VFeCoZn (F-43m)

VFeCoZn was derived from VFeCoGa (F-43m) by replacing Ga by Si, then replacing Si by Zn.

Structure relaxed by PBEsol in our DFT code. Relaxed separately: the machine-learned potential SevenNet-l3i5, r2SCAN (GPAW) and r2SCAN-L (VASP).

Computing times, on virtual CPUs of a shared AMD EPYC server
Method | k-points | One run
PBEsol (our DFT code) | 11×11×11 | 17 s on 1 CPU
r2SCAN (GPAW) | 11×11×11 | not given
r2SCAN-L (VASP) | 11×11×11 | not given
RPA@PBEsol (VASP) | n/a | not given
SevenNet-l3i5 | n/a | under 1 s on 1 CPU
PBEsol+DMFT (w2dynamics) | 18×18×18 | not given
One run is the wall time to compute the 4-atom cell from scratch, at fixed geometry with those k-points, plus any analysis of its bands, orbitals and charges, which differs between methods. The RPA's time for a cell covers about twenty starts of its program, on the primitive cell and several k-meshes, which count as one run. DMFT's k-points and times are for primitive cells, which can have fewer atoms, and one run covers its bands and all the iterations of its loop.

The properties listed below are for a state with no moment on Co or Fe. The Fermi velocity is from interpolated bands, which at times puts it 10 to 20% too low. r2SCAN-L is an orbital-free form of r2SCAN, which takes the density's Laplacian in place of the kinetic energy density. The density of states is a broadened average over interpolated bands, and can be 20% or more from the value at the Fermi level itself.

data_VFeCoZn
_symmetry_space_group_name_H-M 'F-43m'
_symmetry_Int_Tables_number 216
_cell_length_a 5.628
_cell_length_b 5.628
_cell_length_c 5.628
_cell_angle_alpha 90
_cell_angle_beta 90
_cell_angle_gamma 90
loop_
_atom_site_label
_atom_site_fract_x
_atom_site_fract_y
_atom_site_fract_z
V1 0 0 0
Fe1 0.25 0.25 0.25
Co1 0.25 0.25 0.75
Zn1 0 0 0.5

Property | PBEsol | SevenNet-l3i5 | r2SCAN | r2SCAN-L
Formation energy (eV/atom) | −0.178 | −0.152 | −0.006 | −0.103
Volume per atom (Å³) | 11.14 | 11.71 | 11.35 | 11.43
Bulk modulus (GPa) | 235 | 238 | n/a | n/a
Density of states at E_F (states/eV per atom) | 0.30 | n/a | 0.24 | 0.29
Shear modulus (GPa) | 109 | 35 | n/a | n/a
Debye temperature from elasticity (K) | 530 | 306 | n/a | n/a
Highest phonon at Γ (cm⁻¹) | 280 | 253 | 287 | n/a
Mean Fermi velocity (10⁵ m/s) | 2.0 | n/a | 1.6 | 1.7

It has no band gap in PBEsol, and the states at the Fermi level are mainly Fe d and Co d. The hybrid HSE06 in our DFT code has no result, as its electronic state failed the program's own checks. Dynamical mean-field theory (PBEsol+DMFT in w2dynamics; U = 7.3 eV and J = 0.88 eV on Co d; U = 6.6 eV and J = 0.82 eV on Fe d; U = 4.9 eV and J = 0.64 eV on V d) describes the paramagnet at 600 K. Such results depend on U and J. The paramagnet is a Fermi liquid. It has a mass enhancement of 1.5 and no large unscreened d moment.

At 0 K, PBEsol finds no imaginary vibration at the zone centre. The RPA's numerical error is about 5 meV per atom in a crystal with a clear gap and 15 in one without (40 in a magnetic metal), or at times three times that, so it doesn't resolve smaller differences. Its formation energies count from magnetic elements whose own energies can be 0.1 to 0.2 eV per atom off. In RPA@PBEsol (VASP), at the PBEsol geometry and so with some strain energy, this crystal's formation energy from the elements is −0.102 eV/atom.